Relaxed structures: Ga6AlSb7

Biaxial strain was applied to Ga6AlSb7 in the (001) plane. Positive strain is tensile. The atoms and the rest of the lattice relaxed, so that the only stress is the imposed one.

Ga6AlSb7 (Imm2), -0.5% biaxial strain in the (001) plane, relaxed in r2SCAN (VASP):
{"group": "Imm2", "cell": {"a": 4.326, "b": 30.249, "c": 6.161}, "sites": [["Al", "2b", 0, 0.5, 0.9992], ["Ga", "4d", 0, 0.0718, 0.9999], ["Ga", "4d", 0, 0.2141, 0.9998], ["Ga", "4d", 0, 0.3569, 0.0003], ["Sb", "2a", 0, 0, 0.2473], ["Sb", "4d", 0, 0.1429, 0.251], ["Sb", "4d", 0, 0.2855, 0.2502], ["Sb", "4d", 0, 0.4282, 0.2506]]}

Ga6AlSb7 (Imm2), -0.5% biaxial strain in the (001) plane, relaxed in PBEsol (VASP):
{"group": "Imm2", "cell": {"a": 4.314, "b": 30.145, "c": 6.139}, "sites": [["Al", "2b", 0, 0.5, 0.9991], ["Ga", "4d", 0, 0.0719, 0.9997], ["Ga", "4d", 0, 0.2142, 0.9999], ["Ga", "4d", 0, 0.3567, 0.0001], ["Sb", "2a", 0, 0, 0.2465], ["Sb", "4d", 0, 0.143, 0.2511], ["Sb", "4d", 0, 0.2855, 0.2506], ["Sb", "4d", 0, 0.428, 0.2508]]}

Ga6AlSb7 (Imm2), +0.5% biaxial strain in the (001) plane, relaxed in r2SCAN (VASP):
{"group": "Imm2", "cell": {"a": 4.369, "b": 30.553, "c": 6.107}, "sites": [["Al", "2b", 0, 0.5, 0.9991], ["Ga", "4d", 0, 0.0719, 0.9998], ["Ga", "4d", 0, 0.2142, 0.9999], ["Ga", "4d", 0, 0.3567, 0.0003], ["Sb", "2a", 0, 0, 0.2474], ["Sb", "4d", 0, 0.143, 0.2509], ["Sb", "4d", 0, 0.2855, 0.2505], ["Sb", "4d", 0, 0.4281, 0.2503]]}

Ga6AlSb7 (Imm2), +0.5% biaxial strain in the (001) plane, relaxed in PBEsol (VASP):
{"group": "Imm2", "cell": {"a": 4.357, "b": 30.448, "c": 6.082}, "sites": [["Al", "2b", 0, 0.5, 0.9993], ["Ga", "4d", 0, 0.0719, 0.9997], ["Ga", "4d", 0, 0.2142, 0.9999], ["Ga", "4d", 0, 0.3567, 0.0001], ["Sb", "2a", 0, 0, 0.2468], ["Sb", "4d", 0, 0.143, 0.251], ["Sb", "4d", 0, 0.2855, 0.2507], ["Sb", "4d", 0, 0.428, 0.2507]]}

Ga6AlSb7 (Imm2), +1% biaxial strain in the (001) plane, relaxed in r2SCAN (VASP):
{"group": "Imm2", "cell": {"a": 4.391, "b": 30.705, "c": 6.08}, "sites": [["Al", "2b", 0, 0.5, 0.9992], ["Ga", "4d", 0, 0.0718, 0.9998], ["Ga", "4d", 0, 0.2142, 0.9999], ["Ga", "4d", 0, 0.3567, 0.0003], ["Sb", "2a", 0, 0, 0.2476], ["Sb", "4d", 0, 0.143, 0.2509], ["Sb", "4d", 0, 0.2855, 0.2505], ["Sb", "4d", 0, 0.4281, 0.2503]]}

Ga6AlSb7 (Imm2), +1% biaxial strain in the (001) plane, relaxed in PBEsol (VASP):
{"group": "Imm2", "cell": {"a": 4.379, "b": 30.599, "c": 6.053}, "sites": [["Al", "2b", 0, 0.5, 0.0007], ["Ga", "4d", 0, 0.0719, 0.0004], ["Ga", "4d", 0, 0.2142, 0.0001], ["Ga", "4d", 0, 0.3567, 0], ["Sb", "2a", 0, 0, 0.7531], ["Sb", "4d", 0, 0.143, 0.749], ["Sb", "4d", 0, 0.2855, 0.7493], ["Sb", "4d", 0, 0.428, 0.7494]]}

Ga6AlSb7 (Imm2), +1% biaxial strain in the (001) plane, other dimensions held, relaxed in r2SCAN (VASP):
{"group": "Imm2", "cell": {"a": 4.391, "b": 30.705, "c": 6.134}, "sites": [["Al", "2b", 0, 0.5, 0.9991], ["Ga", "4d", 0, 0.0718, 0.9998], ["Ga", "4d", 0, 0.2142, 0], ["Ga", "4d", 0, 0.3568, 0.0002], ["Sb", "2a", 0, 0, 0.2476], ["Sb", "4d", 0, 0.143, 0.2509], ["Sb", "4d", 0, 0.2855, 0.2505], ["Sb", "4d", 0, 0.4281, 0.2503]]}

Ga6AlSb7 (Imm2), +1% biaxial strain in the (001) plane, other dimensions held, relaxed in PBEsol (VASP):
{"group": "Imm2", "cell": {"a": 4.379, "b": 30.599, "c": 6.11}, "sites": [["Al", "2b", 0, 0.5, 0.0007], ["Ga", "4d", 0, 0.0719, 0.0003], ["Ga", "4d", 0, 0.2142, 0.0001], ["Ga", "4d", 0, 0.3567, 0], ["Sb", "2a", 0, 0, 0.753], ["Sb", "4d", 0, 0.143, 0.749], ["Sb", "4d", 0, 0.2855, 0.7494], ["Sb", "4d", 0, 0.428, 0.7493]]}
